Hexagonal TaNiAs from first principles

This crystal was built from HfNiAs (P63/mmc) by replacing Hf by Ta.

PBEsol: plane-wave DFT (our DFT code), gave the structure
HSE06: hybrid DFT (our DFT code), relaxed for itself
PET-OMat-S: machine-learned potential, relaxed for itself
HSE12s: hybrid DFT (our DFT code), relaxed for itself

Computing times, on virtual CPUs of a shared AMD EPYC server
Method | k-points | One run
PBEsol (our DFT code) | 11×11×5 | 25 s on 1 CPU
r2SCAN (our DFT code) | 11×11×5 | 16 s on 1 CPU
MS-PBEl (VASP) | 11×11×5 | not given
HSE06 (our DFT code) | 9×9×4 | 40 s on 4 CPUs
HSE12s (our DFT code) | 9×9×4 | 39 s on 4 CPUs
PET-OMat-S | n/a | under 1 s on 1 CPU
PBEsol+DMFT (w2dynamics) | 16×16×8 | not given
One run is the wall time to compute the 6-atom cell from scratch, at fixed geometry with those k-points, plus any analysis of its bands, orbitals and charges, which differs between methods. DMFT's k-points and times are for primitive cells, which can have fewer atoms, and one run covers its bands and all the iterations of its loop.

A machine-learned potential finds that this structure, once disturbed, distorts and gains at least 166 meV per atom. The properties listed below are for a state with no moment on Ni. HSE06 tends to make a metal's bands too wide and its moments too large, so a GGA is often nearer to measurement. HSE12s tends to make a metal's bands too wide and its moments too large, so a GGA is often nearer to measurement. HSE12s is a refit of the screened hybrid HSE06, with more exact exchange of half the range. The density of states is a broadened average over interpolated bands, and can be 20% or more from the value at the Fermi level itself.

Property | PBEsol | HSE06 | PET-OMat-S | HSE12s
Formation energy (eV/atom) | −0.324 | −0.404 | −0.222 | n/a
Volume per atom (Å³) | 14.25 | 14.29 | 14.81 | 14.17
Bulk modulus (GPa) | 210 | 216 | 185 | n/a
Density of states at E_F (states/eV per atom) | 0.44 | 0.25 | n/a | 0.25
Shear modulus (GPa) | 75 | 82 | 52 | n/a
Debye temperature from elasticity (K) | 342 | 356 | 287 | n/a
Highest phonon at Γ (cm⁻¹) | 363 | 359 | 330 | 360

It has no band gap in PBEsol, and the states at the Fermi level are mainly Ta d and Ni d. It has none in HSE06 or HSE12s either. Dynamical mean-field theory (PBEsol+DMFT in w2dynamics; U = 8.5 eV and J = 0.93 eV on Ni d; a static U of 2 eV on As p) describes the paramagnet at 600 K. Such results depend on U and J, and some true Mott insulators stay metals. The paramagnet is a Fermi liquid. It has a mass enhancement of 1.0 and no large unscreened d moment.

At 0 K, PBEsol finds no imaginary vibration at the zone centre, though PET-OMat-S finds it unstable, with imaginary vibration in a supercell of 48 atoms (down to 57i cm⁻¹).

{"space_group": "P63/mmc (No. 194)", "abc_angstrom": [3.817, 3.817, 6.775], "angles": [90, 90, 120], "sites": [["Ni", "2c", 0.3333, 0.6667, 0.25], ["As", "2d", 0.6667, 0.3333, 0.25], ["Ta", "2a", 0, 0, 0]]}